Relaxed structures: ZrNb4CrC6

One point defect at a time was put into ZrNb4CrC6: Nb vacancy (site 2 of 2); C interstitial. The perfect cell has 24 atoms. Its lattice was held, and the atoms relaxed.

ZrNb4CrC6 (P2/m), spin-polarized, not the ground state, relaxed in r2SCAN:
{"group": "P2/m", "cell": {"a": 5.483, "b": 3.177, "c": 7.772, "beta": 90.04}, "sites": [["C", "1c", 0, 0, 0.5], ["C", "1h", 0.5, 0.5, 0.5], ["C", "2m", 0.3239, 0, 0.8297], ["C", "2n", 0.1575, 0.5, 0.1671], ["Cr", "1a", 0, 0, 0], ["Nb", "2m", 0.3303, 0, 0.3392], ["Nb", "2n", 0.1623, 0.5, 0.6682], ["Zr", "1e", 0.5, 0.5, 0]]}

A neutral Nb vacancy (site 2 of 2) in ZrNb4CrC6 (P2/m), 24-atom cell, spin-polarized, not the ground state, relaxed in r2SCAN:
23
Lattice="-5.4832 3.177 0.0018 5.4832 3.177 -0.0018 0.0025 -3.177 -7.7719" pbc="T T T"
Zr -2.671 1.589 -7.731
Cr 0.047 0.044 -7.641
Cr 0.047 3.133 -7.641
C 0.864 -1.589 -6.481
C -1.804 -0.056 -6.45
C 3.679 0.056 -6.452
C 0.834 1.589 -6.541
Nb -0.927 -1.589 -5.239
Nb 1.815 -0.001 -5.183
Nb 1.815 3.178 -5.183
C -2.785 1.589 -3.877
C 2.733 1.589 -3.909
C 0.013 -0.03 -3.849
C 0.013 3.207 -3.849
Nb -1.805 0.031 -2.683
Nb -1.805 3.146 -2.683
Nb 0.869 1.589 -2.597
Nb 0.866 4.766 -2.499
C -0.886 1.589 -1.366
C -3.697 3.191 -1.317
C 1.786 3.163 -1.319
C -0.865 4.766 -1.294
Zr -2.703 1.589 -0.051

A neutral Nb vacancy (site 2 of 2) in ZrNb4CrC6 (P2/m), 24-atom cell, spin-polarized, not the ground state, relaxed in PBEsol:
23
Lattice="-5.4257 3.1488 0.0036 5.4257 3.1488 -0.0036 0.0051 -3.1488 -7.6702" pbc="T T T"
Cr -0.086 0.196 -7.472
Cr -0.086 2.953 -7.472
C 0.802 -1.574 -6.45
C -1.699 0.016 -6.41
C 3.727 -0.016 -6.414
C 0.807 1.574 -6.394
Nb -0.855 -1.574 -5.127
Nb 1.802 0.014 -5.13
Nb 1.802 3.135 -5.13
C 2.723 1.574 -3.856
C 0.015 -0.023 -3.835
C -2.724 1.574 -3.837
C 0.015 3.172 -3.835
Nb -1.767 0.021 -2.633
Nb 0.875 1.574 -2.603
Nb -1.767 3.128 -2.633
Nb 0.915 4.723 -2.493
C -0.853 1.574 -1.301
C -3.658 3.141 -1.315
C 1.768 3.156 -1.319
C -0.838 4.723 -1.195
Zr -2.67 1.574 -0.054
Zr 2.682 1.574 -0.005

A neutral C interstitial in ZrNb4CrC6 (P2/m), 24-atom cell, spin-polarized, not the ground state, relaxed in r2SCAN:
25
Lattice="-5.4832 3.177 0.0018 5.4832 3.177 -0.0018 0.0025 -3.177 -7.7719" pbc="T T T"
Zr 2.68 -1.563 -7.752
Cr -0.113 -2.846 -7.665
Cr -0.112 -0.28 -7.667
C 0.67 1.614 -6.694
C 0.828 -1.563 -6.443
C -1.817 0.006 -6.437
C 3.665 0.044 -6.439
Nb 4.521 1.614 -5.164
Nb 1.785 0.041 -5.135
Nb -0.969 1.613 -5.119
Nb 1.785 3.186 -5.135
C -0.023 0.029 -3.893
C -2.779 1.614 -3.915
C 2.72 1.614 -3.884
C -0.023 3.198 -3.893
Nb -1.828 0.017 -2.638
Nb -4.553 1.613 -2.632
Nb 0.903 1.613 -2.579
Nb -1.828 3.21 -2.639
C 1.799 3.136 -1.356
C -3.685 3.268 -1.354
C -0.903 1.614 -1.293
C -0.823 4.791 -1.202
C 0.237 4.792 -0.292
Zr -2.795 1.614 -0.048

A neutral C interstitial in ZrNb4CrC6 (P2/m), 24-atom cell, spin-polarized, not the ground state, relaxed in PBEsol:
25
Lattice="-5.4257 3.1488 0.0036 5.4257 3.1488 -0.0036 0.0051 -3.1488 -7.6702" pbc="T T T"
Zr 2.649 -1.55 -7.656
Cr -0.207 -2.808 -7.531
Cr -0.208 -0.289 -7.53
C 0.689 1.599 -6.611
C 0.798 -1.549 -6.391
C -1.794 0.014 -6.366
C 3.632 0.036 -6.37
Nb -0.931 -1.55 -5.113
Nb 1.791 0.034 -5.098
Nb -0.923 1.599 -5.064
Nb 1.791 3.164 -5.098
C -2.728 1.599 -3.854
C -0.019 0.03 -3.847
C 2.685 1.599 -3.828
C -0.019 3.169 -3.847
Nb -1.816 0.031 -2.581
Nb -4.521 1.599 -2.603
Nb -1.816 3.167 -2.58
Nb 0.875 1.599 -2.528
C 1.767 3.104 -1.34
C -3.659 3.243 -1.336
C -0.9 1.599 -1.238
C -0.795 4.748 -1.141
C 0.364 4.748 -0.345
Zr -2.75 1.599 -0.043
